Crystal record: Au3Ag2In4 (P3m1)

The starting structure is that of AuIn2 (Fm-3m), with 1/3 of the In replaced by Ag in one ordered arrangement.

Structure relaxed by r2SCAN in our DFT code. Relaxed separately: PBEsol (our DFT code) and the machine-learned potential PET-OMAD-S.

Computing times, on virtual CPUs of a shared AMD EPYC server
Method | k-points | One run
r2SCAN (our DFT code) | 8×8×3 | 66 s on 1 CPU
r2SCAN (VASP) | 8×8×3 | not given
PBEsol (our DFT code) | 8×8×3 | 47 s on 1 CPU
r2SCAN+D3(BJ) (our DFT code) | 8×8×3 | 56 s on 1 CPU
HSE06 (our DFT code) | 8×8×3 | 77 s on 8 CPUs
HSEsol (our DFT code) | 8×8×3 | 65 s on 8 CPUs
PET-OMAD-S | n/a | under 1 s on 1 CPU
One run is the wall time to compute the 9-atom cell from scratch, at fixed geometry with those k-points, plus any analysis of its bands, orbitals and charges, which differs between methods.

The density of states is a broadened average over interpolated bands, and can be 20% or more from the value at the Fermi level itself.

The crystal is trigonal (P3m1). Its primitive cell in extended XYZ format, in Å:
9
Lattice="2.2565 -3.9085 0 -4.5131 0 0 0 0 -11.5489" pbc="T T T"
Ag 0 -2.606 -1.016
Ag -2.257 -1.303 -4.896
In 0 0 -2.805
In 0 -2.606 -6.565
In -2.257 -1.303 -10.681
In 0 0 -8.695
Au 0 0 -11.528
Au 0 -2.606 -3.805
Au -2.257 -1.303 -7.752

Property | Method and value
Formation energy (eV/atom) | r2SCAN gives −0.190, PBEsol gives −0.133, PET-OMAD-S gives −0.116
Volume per atom (Å³) | r2SCAN gives 22.63, PBEsol gives 22.10, PET-OMAD-S gives 22.18
Bulk modulus (GPa) | PBEsol gives 84
Density of states at E_F (states/eV per atom) | r2SCAN gives 0.33, PBEsol gives 0.34
Shear modulus (GPa) | PBEsol gives 11
Debye temperature from elasticity (K) | PBEsol gives 124
Highest phonon at Γ (cm⁻¹) | PBEsol gives 155, PET-OMAD-S gives 151

It has no band gap in r2SCAN. It has none in HSE06 or HSEsol either. With 10×10×4 k-points in place of 8×8×3, r2SCAN gives a density of states at E_F of 0.37 states/eV per atom.

At 0 K, PBEsol finds no imaginary vibration at the zone centre, though PET-OMAD-S finds a vibration that is very soft or unstable.